Relaxed structures: Ga6N2P3As

In Ga6N2P3As, a fraction x of the Ga atoms was replaced by Al. Every composition used one cell of 12 atoms with 6 of these sites, and the atoms and the lattice relaxed.

Al2Ga4N2P3As (P1), relaxed in PBEsol (VASP):
12
Lattice="3.157 -5.4875 0.0165 3.1157 5.4636 0.0099 -2.0661 0.0043 5.9615" pbc="T T T"
P 2.145 -3.562 2.204
P 2.085 -0.009 2.249
P 2.109 3.549 2.225
Al 4.24 -0.013 2.917
Ga 1.077 -1.831 3.239
Ga 1.054 1.802 3.238
N 1.033 -1.845 5.235
N 1.093 1.801 5.236
As 4.177 -0.007 5.287
Al 2.973 2.139 5.811
Ga 3.014 -2.14 5.856
Ga 0.294 -0.009 5.863

Al3Ga3N2P3As (Cm), relaxed in PBEsol (VASP):
{"group": "Cm", "cell": {"a": 6.242, "b": 10.93, "c": 6.296, "beta": 108.72}, "sites": [["Al", "2a", 0.1594, 0, 0.5114], ["Al", "4b", 0.2068, 0.1975, 0.0289], ["As", "2a", 0.0443, 0, 0.1137], ["Ga", "2a", 0.1295, 0.5, 0.016], ["Ga", "4b", 0.1513, 0.3335, 0.4589], ["N", "4b", 0.0413, 0.3311, 0.1222], ["P", "2a", 0.0403, 0.5, 0.622], ["P", "4b", 0.0388, 0.1753, 0.6335]]}

Al5GaN2P3As (Cm), relaxed in PBEsol (VASP):
{"group": "Cm", "cell": {"a": 6.229, "b": 10.937, "c": 6.274, "beta": 108.5}, "sites": [["Al", "2a", 0.3387, 0.5, 0.482], ["Al", "4b", 0.2939, 0.3025, 0.9733], ["Al", "4b", 0.3521, 0.1666, 0.5496], ["As", "2a", 0.4519, 0.5, 0.8811], ["Ga", "2a", 0.367, 0, 0.9837], ["N", "4b", 0.4575, 0.1694, 0.8733], ["P", "2a", 0.4568, 0, 0.3764], ["P", "4b", 0.4644, 0.3236, 0.3672]]}
